Relaxed structures: GaAl3P3As

In GaAl3P3As, every Ga atom was replaced by B or In. Each began in the structure of GaAl3P3As, and the atoms and the lattice relaxed within its symmetry.

GaAl3P3As (P3m1), relaxed in HSE06 (VASP):
{"group": "P3m1", "cell": {"a": 3.893, "c": 12.802}, "sites": [["Al", "1a", 0, 0, 0.2446], ["Al", "1c", "2/3", "1/3", 0.5053], ["Al", "1c", "2/3", "1/3", 0.9984], ["As", "1a", 0, 0, 0.4365], ["Ga", "1a", 0, 0, 0.7522], ["P", "1a", 0, 0, 0.938], ["P", "1c", "2/3", "1/3", 0.1842], ["P", "1c", "2/3", "1/3", 0.6908]]}

GaAl3P3As (P3m1), relaxed in PBEsol (VASP):
{"group": "P3m1", "cell": {"a": 3.89, "c": 12.801}, "sites": [["Al", "1a", 0, 0, 0.2443], ["Al", "1c", "2/3", "1/3", 0.5059], ["Al", "1c", "2/3", "1/3", 0.998], ["As", "1a", 0, 0, 0.4364], ["Ga", "1a", 0, 0, 0.7525], ["P", "1a", 0, 0, 0.9375], ["P", "1c", "2/3", "1/3", 0.1838], ["P", "1c", "2/3", "1/3", 0.6915]]}

GaAl3P3As (P3m1), relaxed in PBEsol+D3(BJ) (GPAW):
{"group": "P3m1", "cell": {"a": 3.869, "c": 12.728}, "sites": [["Al", "1a", 0, 0, 0.2443], ["Al", "1c", "2/3", "1/3", 0.5053], ["Al", "1c", "2/3", "1/3", 0.9986], ["As", "1a", 0, 0, 0.436], ["Ga", "1a", 0, 0, 0.7525], ["P", "1a", 0, 0, 0.9387], ["P", "1c", "2/3", "1/3", 0.1842], ["P", "1c", "2/3", "1/3", 0.6904]]}

GaAl3P3As (P3m1), relaxed in r2SCAN+D3(BJ) (GPAW):
{"group": "P3m1", "cell": {"a": 3.885, "c": 12.788}, "sites": [["Al", "1a", 0, 0, 0.2447], ["Al", "1c", "2/3", "1/3", 0.5051], ["Al", "1c", "2/3", "1/3", 0.9985], ["As", "1a", 0, 0, 0.4363], ["Ga", "1a", 0, 0, 0.7525], ["P", "1a", 0, 0, 0.9383], ["P", "1c", "2/3", "1/3", 0.1842], ["P", "1c", "2/3", "1/3", 0.6903]]}

GaAl3P3As (P3m1), relaxed in mBEEF (VASP):
{"group": "P3m1", "cell": {"a": 3.89, "c": 12.809}, "sites": [["Al", "1a", 0, 0, 0.2446], ["Al", "1c", "2/3", "1/3", 0.5051], ["Al", "1c", "2/3", "1/3", 0.9987], ["As", "1a", 0, 0, 0.4364], ["Ga", "1a", 0, 0, 0.7524], ["P", "1a", 0, 0, 0.9382], ["P", "1c", "2/3", "1/3", 0.1842], ["P", "1c", "2/3", "1/3", 0.6903]]}

GaAl3P3As (P3m1), relaxed in PBEsol+D3 (SIESTA):
{"group": "P3m1", "cell": {"a": 3.891, "c": 12.829}, "sites": [["Al", "1a", 0, 0, 0.2446], ["Al", "1c", "2/3", "1/3", 0.5059], ["Al", "1c", "2/3", "1/3", 0.9983], ["As", "1a", 0, 0, 0.4363], ["Ga", "1a", 0, 0, 0.7525], ["P", "1a", 0, 0, 0.9376], ["P", "1c", "2/3", "1/3", 0.1838], ["P", "1c", "2/3", "1/3", 0.691]]}

BAl3P3As (P3m1), relaxed in PBEsol (VASP):
{"group": "P3m1", "cell": {"a": 3.724, "c": 12.524}, "sites": [["Al", "1a", 0, 0, 0.2452], ["Al", "1c", "2/3", "1/3", 0.5189], ["Al", "1c", "2/3", "1/3", 0.9875], ["As", "1a", 0, 0, 0.4396], ["B", "1a", 0, 0, 0.7579], ["P", "1a", 0, 0, 0.9164], ["P", "1c", "2/3", "1/3", 0.1756], ["P", "1c", "2/3", "1/3", 0.7089]]}

BAl3P3As (P3m1), relaxed in PBEsol+D3(BJ) (GPAW):
{"group": "P3m1", "cell": {"a": 3.694, "c": 12.459}, "sites": [["Al", "1a", 0, 0, 0.2456], ["Al", "1c", "2/3", "1/3", 0.5193], ["Al", "1c", "2/3", "1/3", 0.9878], ["As", "1a", 0, 0, 0.4393], ["B", "1a", 0, 0, 0.7575], ["P", "1a", 0, 0, 0.9161], ["P", "1c", "2/3", "1/3", 0.1754], ["P", "1c", "2/3", "1/3", 0.7089]]}

BAl3P3As (P3m1), relaxed in r2SCAN+D3(BJ) (GPAW):
{"group": "P3m1", "cell": {"a": 3.725, "c": 12.482}, "sites": [["Al", "1a", 0, 0, 0.2453], ["Al", "1c", "2/3", "1/3", 0.5177], ["Al", "1c", "2/3", "1/3", 0.9878], ["As", "1a", 0, 0, 0.4396], ["B", "1a", 0, 0, 0.7583], ["P", "1a", 0, 0, 0.9175], ["P", "1c", "2/3", "1/3", 0.1762], ["P", "1c", "2/3", "1/3", 0.7077]]}

BAl3P3As (P3m1), relaxed in mBEEF (VASP):
{"group": "P3m1", "cell": {"a": 3.731, "c": 12.473}, "sites": [["Al", "1a", 0, 0, 0.2448], ["Al", "1c", "2/3", "1/3", 0.5175], ["Al", "1c", "2/3", "1/3", 0.9874], ["As", "1a", 0, 0, 0.4399], ["B", "1a", 0, 0, 0.7587], ["P", "1a", 0, 0, 0.9176], ["P", "1c", "2/3", "1/3", 0.1761], ["P", "1c", "2/3", "1/3", 0.708]]}

BAl3P3As (P3m1), relaxed in PBEsol+D3 (SIESTA):
{"group": "P3m1", "cell": {"a": 3.724, "c": 12.543}, "sites": [["Al", "1a", 0, 0, 0.2454], ["Al", "1c", "2/3", "1/3", 0.5191], ["Al", "1c", "2/3", "1/3", 0.9879], ["As", "1a", 0, 0, 0.4394], ["B", "1a", 0, 0, 0.7573], ["P", "1a", 0, 0, 0.9168], ["P", "1c", "2/3", "1/3", 0.1756], ["P", "1c", "2/3", "1/3", 0.7085]]}

InAl3P3As (P3m1), relaxed in HSE06 (VASP):
{"group": "P3m1", "cell": {"a": 3.97, "c": 13.059}, "sites": [["Al", "1a", 0, 0, 0.2448], ["Al", "1c", "2/3", "1/3", 0.0056], ["Al", "1c", "2/3", "1/3", 0.4978], ["As", "1a", 0, 0, 0.4333], ["In", "1a", 0, 0, 0.7532], ["P", "1a", 0, 0, 0.9488], ["P", "1c", "2/3", "1/3", 0.1878], ["P", "1c", "2/3", "1/3", 0.6787]]}

InAl3P3As (P3m1), relaxed in PBEsol (VASP):
{"group": "P3m1", "cell": {"a": 3.967, "c": 13.049}, "sites": [["Al", "1a", 0, 0, 0.2444], ["Al", "1c", "2/3", "1/3", 0.0052], ["Al", "1c", "2/3", "1/3", 0.4981], ["As", "1a", 0, 0, 0.4332], ["In", "1a", 0, 0, 0.7536], ["P", "1a", 0, 0, 0.9487], ["P", "1c", "2/3", "1/3", 0.1877], ["P", "1c", "2/3", "1/3", 0.6791]]}

InAl3P3As (P3m1), relaxed in r2SCAN+D3(BJ) (GPAW):
{"group": "P3m1", "cell": {"a": 3.957, "c": 13.037}, "sites": [["Al", "1a", 0, 0, 0.245], ["Al", "1c", "2/3", "1/3", 0.0056], ["Al", "1c", "2/3", "1/3", 0.4978], ["As", "1a", 0, 0, 0.4332], ["In", "1a", 0, 0, 0.7535], ["P", "1a", 0, 0, 0.9487], ["P", "1c", "2/3", "1/3", 0.1878], ["P", "1c", "2/3", "1/3", 0.6784]]}

InAl3P3As (P3m1), relaxed in mBEEF (VASP):
{"group": "P3m1", "cell": {"a": 3.967, "c": 13.063}, "sites": [["Al", "1a", 0, 0, 0.2449], ["Al", "1c", "2/3", "1/3", 0.006], ["Al", "1c", "2/3", "1/3", 0.4976], ["As", "1a", 0, 0, 0.4333], ["In", "1a", 0, 0, 0.753], ["P", "1a", 0, 0, 0.949], ["P", "1c", "2/3", "1/3", 0.188], ["P", "1c", "2/3", "1/3", 0.6781]]}

InAl3P3As (P3m1), held on the lattice of GaAl3P3As, relaxed in HSE06 (VASP):
{"group": "P3m1", "cell": {"a": 3.893, "c": 12.801}, "sites": [["Al", "1a", 0, 0, 0.2444], ["Al", "1c", "2/3", "1/3", 0.0056], ["Al", "1c", "2/3", "1/3", 0.4974], ["As", "1a", 0, 0, 0.4328], ["In", "1a", 0, 0, 0.7541], ["P", "1a", 0, 0, 0.9493], ["P", "1c", "2/3", "1/3", 0.1881], ["P", "1c", "2/3", "1/3", 0.6783]]}

InAl3P3As (P3m1), held on the lattice of GaAl3P3As, relaxed in PBEsol (VASP):
{"group": "P3m1", "cell": {"a": 3.89, "c": 12.801}, "sites": [["Al", "1a", 0, 0, 0.2441], ["Al", "1c", "2/3", "1/3", 0.0052], ["Al", "1c", "2/3", "1/3", 0.4977], ["As", "1a", 0, 0, 0.4326], ["In", "1a", 0, 0, 0.7545], ["P", "1a", 0, 0, 0.9493], ["P", "1c", "2/3", "1/3", 0.1879], ["P", "1c", "2/3", "1/3", 0.6787]]}

InAl3P3As (P3m1), held on the lattice of GaAl3P3As, relaxed in r2SCAN+D3(BJ) (GPAW):
{"group": "P3m1", "cell": {"a": 3.885, "c": 12.788}, "sites": [["Al", "1a", 0, 0, 0.2446], ["Al", "1c", "2/3", "1/3", 0.0055], ["Al", "1c", "2/3", "1/3", 0.4974], ["As", "1a", 0, 0, 0.4328], ["In", "1a", 0, 0, 0.7544], ["P", "1a", 0, 0, 0.9493], ["P", "1c", "2/3", "1/3", 0.188], ["P", "1c", "2/3", "1/3", 0.6781]]}

InAl3P3As (P3m1), held on the lattice of GaAl3P3As, relaxed in mBEEF (VASP):
{"group": "P3m1", "cell": {"a": 3.89, "c": 12.808}, "sites": [["Al", "1a", 0, 0, 0.2447], ["Al", "1c", "2/3", "1/3", 0.0061], ["Al", "1c", "2/3", "1/3", 0.4972], ["As", "1a", 0, 0, 0.4328], ["In", "1a", 0, 0, 0.7538], ["P", "1a", 0, 0, 0.9494], ["P", "1c", "2/3", "1/3", 0.1883], ["P", "1c", "2/3", "1/3", 0.6777]]}
